Relaxed structures: TiSiC2

In TiSiC2, one Ti atom in 9 (site 1 of 3) was replaced by Sc, V or Ta. All runs used one cell of 36 atoms, in which the atoms and the lattice relaxed.

Sc substituting for Ti (site 1 of 3) in TiSiC2 (P3m1), 1 in 9, relaxed in PBEsol (VASP):
{"group": "P31m", "cell": {"a": 5.521, "c": 15.97}, "sites": [["C", "1a", 0, 0, 0.4562], ["C", "1a", 0, 0, 0.7927], ["C", "2b", "1/3", "2/3", 0.4502], ["C", "2b", "1/3", "2/3", 0.7879], ["C", "3c", 0, 0.3322, 0.2958], ["C", "3c", 0, 0.3336, 0.9655], ["C", "3c", 0, 0.6389, 0.6057], ["C", "3c", 0, 0.6661, 0.1409], ["Sc", "1a", 0, 0, 0.6557], ["Si", "1a", 0, 0, 0.334], ["Si", "2b", "1/3", "2/3", 0.3318], ["Si", "3c", 0, 0.3326, 0.1756], ["Si", "3c", 0, 0.6601, 0.4897], ["Ti", "2b", "1/3", "2/3", 0.6594], ["Ti", "3c", 0, 0.3348, 0.837], ["Ti", "3c", 0, 0.6668, 0.0112]]}

V substituting for Ti (site 1 of 3) in TiSiC2 (P3m1), 1 in 9, spin-polarized, relaxed in PBEsol (VASP):
{"group": "P31m", "cell": {"a": 5.498, "c": 15.793}, "sites": [["C", "1a", 0, 0, 0.222], ["C", "1a", 0, 0, 0.5463], ["C", "2b", "1/3", "2/3", 0.2143], ["C", "2b", "1/3", "2/3", 0.5436], ["C", "3c", 0, 0.3196, 0.3881], ["C", "3c", 0, 0.333, 0.8597], ["C", "3c", 0, 0.6661, 0.7028], ["C", "3c", 0, 0.6674, 0.0381], ["Si", "1a", 0, 0, 0.6666], ["Si", "2b", "1/3", "2/3", 0.6656], ["Si", "3c", 0, 0.3304, 0.5068], ["Si", "3c", 0, 0.6663, 0.8247], ["Ti", "2b", "1/3", "2/3", 0.3407], ["Ti", "3c", 0, 0.3339, 0.9912], ["Ti", "3c", 0, 0.6683, 0.1667], ["V", "1a", 0, 0, 0.3414]]}

Ta substituting for Ti (site 1 of 3) in TiSiC2 (P3m1), 1 in 9, spin-polarized, relaxed in PBEsol (VASP):
{"group": "P31m", "cell": {"a": 5.521, "c": 15.88}, "sites": [["C", "1a", 0, 0, 0.2123], ["C", "1a", 0, 0, 0.5461], ["C", "2b", "1/3", "2/3", 0.2144], ["C", "2b", "1/3", "2/3", 0.5464], ["C", "3c", 0, 0.3333, 0.8594], ["C", "3c", 0, 0.3353, 0.3912], ["C", "3c", 0, 0.6665, 0.0362], ["C", "3c", 0, 0.6667, 0.7037], ["Si", "1a", 0, 0, 0.667], ["Si", "2b", "1/3", "2/3", 0.6671], ["Si", "3c", 0, 0.3342, 0.5091], ["Si", "3c", 0, 0.6667, 0.8248], ["Ta", "1a", 0, 0, 0.34], ["Ti", "2b", "1/3", "2/3", 0.3405], ["Ti", "3c", 0, 0.3334, 0.9902], ["Ti", "3c", 0, 0.6642, 0.1642]]}
